Relaxed structures: TiMo3STe7

In TiMo3STe7, one Te atom in 14 (site 1 of 7) was replaced by Cl or Br. All runs used one cell of 24 atoms, in which the atoms and the lattice relaxed.

TiMo3STe7 (Pm), relaxed in rVV10 (our DFT code):
{"group": "Pm", "cell": {"a": 6.241, "b": 3.578, "c": 13.988, "beta": 90.5}, "sites": [["Mo", "1a", 0.3383, 0, 0.7534], ["Mo", "1a", 0.6801, 0, 0.2417], ["Mo", "1b", 0.8373, 0.5, 0.7527], ["S", "1b", 0.8239, 0.5, 0.1406], ["Te", "1a", 0.3313, 0, 0.3691], ["Te", "1a", 0.3342, 0, 0.1122], ["Te", "1a", 0.6673, 0, 0.6224], ["Te", "1a", 0.6743, 0, 0.8841], ["Te", "1b", 0.1687, 0.5, 0.6223], ["Te", "1b", 0.1719, 0.5, 0.883], ["Te", "1b", 0.8278, 0.5, 0.38], ["Ti", "1b", 0.145, 0.5, 0.2385]]}

TiMo3STe7 (Pm), relaxed in LDA (CP2K):
{"group": "Pm", "cell": {"a": 6.081, "b": 3.481, "c": 13.663, "beta": 90.44}, "sites": [["Mo", "1a", 0.338, 0, 0.7534], ["Mo", "1a", 0.6797, 0, 0.241], ["Mo", "1b", 0.837, 0.5, 0.7526], ["S", "1b", 0.8249, 0.5, 0.1402], ["Te", "1a", 0.3314, 0, 0.3702], ["Te", "1a", 0.3332, 0, 0.1112], ["Te", "1a", 0.6672, 0, 0.6211], ["Te", "1a", 0.6735, 0, 0.8852], ["Te", "1b", 0.1687, 0.5, 0.621], ["Te", "1b", 0.1712, 0.5, 0.8842], ["Te", "1b", 0.8303, 0.5, 0.3807], ["Ti", "1b", 0.1449, 0.5, 0.2393]]}

Cl substituting for Te (site 1 of 7) in TiMo3STe7 (Pm), 1 in 14, relaxed in rVV10 (our DFT code):
24
Lattice="0 -7.1161 0 6.2023 -3.5581 0.0097 0.0375 3.5581 13.8089" pbc="T T T"
Te 4.139 -8.895 1.546
Te 4.144 -5.337 1.523
S 1.092 -7.119 1.91
S 1.092 -3.555 1.91
Ti 5.315 -7.11 3.306
Mo 2.008 -5.337 3.334
Ti 5.315 -3.564 3.306
Mo 2.003 -1.779 3.353
Te 4.169 -5.337 5.128
Te 4.174 -1.779 5.126
Te 1.094 -3.57 5.265
Te 1.094 0.012 5.265
Te 5.162 -7.116 8.544
Te 5.162 -3.558 8.544
Te 2.077 -1.779 8.533
Cl 2.07 -5.337 8.838
Mo 4.078 -5.337 10.38
Mo 1.057 -3.596 10.358
Mo 4.123 -1.779 10.393
Mo 1.057 0.038 10.358
Te 5.185 -3.577 12.202
Te 2.03 -1.779 12.21
Te 5.185 0.019 12.202
Te 2.052 1.779 12.289

Cl substituting for Te (site 1 of 7) in TiMo3STe7 (Pm), 1 in 14, relaxed in r2SCAN+rVV10 (our DFT code):
24
Lattice="0 -7.0132 0 6.1142 -3.5066 0.0119 0.042 3.5066 13.7216" pbc="T T T"
Te 4.079 -8.767 1.546
Te 4.084 -5.26 1.524
S 1.082 -7.015 1.905
S 1.082 -3.505 1.905
Ti 5.23 -7.007 3.285
Mo 1.988 -5.26 3.317
Ti 5.23 -3.513 3.285
Mo 1.981 -1.753 3.332
Te 4.109 -5.26 5.083
Te 4.113 -1.753 5.08
Te 1.084 -3.517 5.204
Te 1.084 0.01 5.204
Te 5.093 -7.014 8.518
Te 5.093 -3.506 8.518
Te 2.052 -1.753 8.506
Cl 2.045 -5.26 8.806
Mo 4.027 -5.26 10.322
Mo 1.044 -3.543 10.299
Mo 4.069 -1.753 10.333
Mo 1.044 0.036 10.299
Te 5.114 -3.525 12.112
Te 2.005 -1.753 12.116
Te 5.114 0.019 12.112
Te 2.026 1.753 12.192

Cl substituting for Te (site 1 of 7) in TiMo3STe7 (Pm), 1 in 14, relaxed in LDA (CP2K):
24
Lattice="0 -6.9119 0 6.0354 -3.456 0.0069 0.0308 3.456 13.5" pbc="T T T"
Te 4.031 -8.64 1.486
Te 4.035 -5.184 1.466
S 1.052 -6.917 1.853
S 1.052 -3.451 1.853
Ti 5.167 -6.908 3.233
Mo 1.952 -5.184 3.237
Ti 5.167 -3.46 3.233
Mo 1.95 -1.728 3.256
Te 4.05 -5.184 5.021
Te 4.056 -1.728 5.023
Te 1.048 -3.467 5.147
Te 1.048 0.011 5.147
Te 5.022 -6.911 8.337
Te 5.022 -3.457 8.337
Te 2.021 -1.728 8.324
Cl 2.015 -5.184 8.668
Mo 1.032 -3.5 10.128
Mo 1.032 0.044 10.128
Mo 3.959 -5.184 10.151
Mo 4.011 -1.728 10.161
Te 5.046 -3.472 11.946
Te 5.046 0.016 11.946
Te 1.979 -1.728 11.956
Te 1.996 1.728 12.045

Br substituting for Te (site 1 of 7) in TiMo3STe7 (Pm), 1 in 14, relaxed in rVV10 (our DFT code):
24
Lattice="0 -7.1414 0 6.2229 -3.5707 0.0119 0.0431 3.5707 13.8027" pbc="T T T"
Te 4.152 -5.356 1.536
Te 4.146 -8.927 1.554
S 1.09 -7.143 1.919
S 1.09 -3.569 1.919
Ti 5.325 -7.137 3.311
Mo 2.008 -5.356 3.34
Ti 5.325 -3.575 3.311
Mo 2.004 -1.785 3.355
Te 4.175 -5.356 5.128
Te 4.179 -1.785 5.126
Te 1.091 -3.58 5.263
Te 1.091 0.009 5.263
Te 2.098 -1.785 8.543
Te 5.19 -7.144 8.554
Te 5.19 -3.568 8.554
Br 2.092 -5.356 8.683
Mo 4.131 -5.356 10.386
Mo 1.059 -3.587 10.363
Mo 4.149 -1.785 10.402
Mo 1.059 0.016 10.363
Te 5.212 -3.586 12.214
Te 2.052 -1.785 12.22
Te 5.212 0.015 12.214
Te 2.07 1.785 12.256

Br substituting for Te (site 1 of 7) in TiMo3STe7 (Pm), 1 in 14, relaxed in r2SCAN+rVV10 (our DFT code):
24
Lattice="0 -7.037 0 6.1344 -3.5185 0.0137 0.0466 3.5185 13.7128" pbc="T T T"
Te 4.091 -5.278 1.538
Te 4.085 -8.796 1.555
S 1.08 -7.038 1.913
S 1.08 -3.518 1.913
Ti 5.24 -7.032 3.29
Mo 1.988 -5.278 3.324
Ti 5.24 -3.524 3.29
Mo 1.982 -1.759 3.336
Te 4.116 -5.278 5.083
Te 4.119 -1.759 5.08
Te 1.081 -3.527 5.203
Te 1.081 0.008 5.203
Te 5.12 -7.04 8.524
Te 5.12 -3.516 8.524
Te 2.072 -1.759 8.511
Br 2.065 -5.278 8.655
Mo 4.078 -5.278 10.323
Mo 1.045 -3.534 10.299
Mo 4.094 -1.759 10.338
Mo 1.045 0.015 10.299
Te 5.139 -3.534 12.12
Te 2.025 -1.759 12.122
Te 5.139 0.016 12.12
Te 2.044 1.759 12.157

Br substituting for Te (site 1 of 7) in TiMo3STe7 (Pm), 1 in 14, relaxed in LDA (CP2K):
24
Lattice="0 -6.9422 0 6.0569 -3.4711 0.0084 0.0347 3.4711 13.4833" pbc="T T T"
Te 4.041 -8.678 1.496
Te 4.045 -5.207 1.48
S 1.051 -6.945 1.864
S 1.051 -3.468 1.864
Ti 5.177 -6.939 3.237
Mo 1.953 -5.207 3.244
Ti 5.177 -3.474 3.237
Mo 1.951 -1.736 3.259
Te 4.058 -5.207 5.021
Te 4.063 -1.736 5.021
Te 1.046 -3.48 5.145
Te 1.046 0.009 5.145
Te 5.049 -6.944 8.336
Te 5.049 -3.469 8.336
Te 2.039 -1.736 8.324
Br 2.035 -5.207 8.494
Mo 4.015 -5.207 10.146
Mo 1.03 -3.49 10.123
Mo 1.03 0.019 10.123
Mo 4.035 -1.736 10.16
Te 5.071 -3.484 11.947
Te 5.071 0.013 11.947
Te 1.998 -1.736 11.955
Te 2.014 1.736 11.995
